Relaxed structures: Cu4Zn

Shear strain was applied to Cu4Zn between [0001] and [11-20]. The strain is the decrease of the right angle between them, in hundredths of a radian. Only the atoms relaxed in the strained cells.

Cu4Zn (P-6m2), relaxed in PBE (VASP):
{"group": "P-6m2", "cell": {"a": 2.615, "c": 21.011}, "sites": [["Cu", "1d", "1/3", "2/3", 0.5], ["Cu", "1e", "2/3", "1/3", 0], ["Cu", "2h", "1/3", "2/3", 0.0986], ["Cu", "2h", "1/3", "2/3", 0.2955], ["Cu", "2i", "2/3", "1/3", 0.1972], ["Zn", "2i", "2/3", "1/3", 0.3978]]}

Cu4Zn (P-6m2), +1.8% shear strain between [0001] and [11-20], relaxed in PBE (VASP):
{"group": "C2", "cell": {"a": 2.615, "b": 4.53, "c": 21.011, "beta": 91.03}, "sites": [["Cu", "2a", 0, 0.6666, 0], ["Cu", "2b", 0, 0.3335, 0.5], ["Cu", "4c", 0.0001, 0.6665, 0.8027], ["Cu", "4c", 0.0002, 0.3337, 0.0986], ["Cu", "4c", 0.0016, 0.3335, 0.2955], ["Zn", "4c", 0.0001, 0.6663, 0.3978]]}

Cu4Zn (P-6m2), +3.6% shear strain between [0001] and [11-20], relaxed in PBE (VASP):
{"group": "C2", "cell": {"a": 2.616, "b": 4.53, "c": 21.014, "beta": 92.06}, "sites": [["Cu", "2a", 0, 0.6664, 0], ["Cu", "2b", 0, 0.3339, 0.5], ["Cu", "4c", 0.0001, 0.666, 0.8027], ["Cu", "4c", 0.0003, 0.3348, 0.0986], ["Cu", "4c", 0.0033, 0.3339, 0.2956], ["Zn", "4c", 0.0001, 0.6651, 0.3978]]}

Cu4Zn (P-6m2), +5.4% shear strain between [0001] and [11-20], relaxed in PBE (VASP):
{"group": "C2", "cell": {"a": 2.616, "b": 4.53, "c": 21.018, "beta": 93.09}, "sites": [["Cu", "2a", 0, 0.6662, 0], ["Cu", "2b", 0, 0.3348, 0.5], ["Cu", "4c", 0.0002, 0.6652, 0.1973], ["Cu", "4c", 0.0008, 0.3368, 0.0986], ["Cu", "4c", 0.0066, 0.3346, 0.2955], ["Zn", "4c", 0.0007, 0.6629, 0.3978]]}
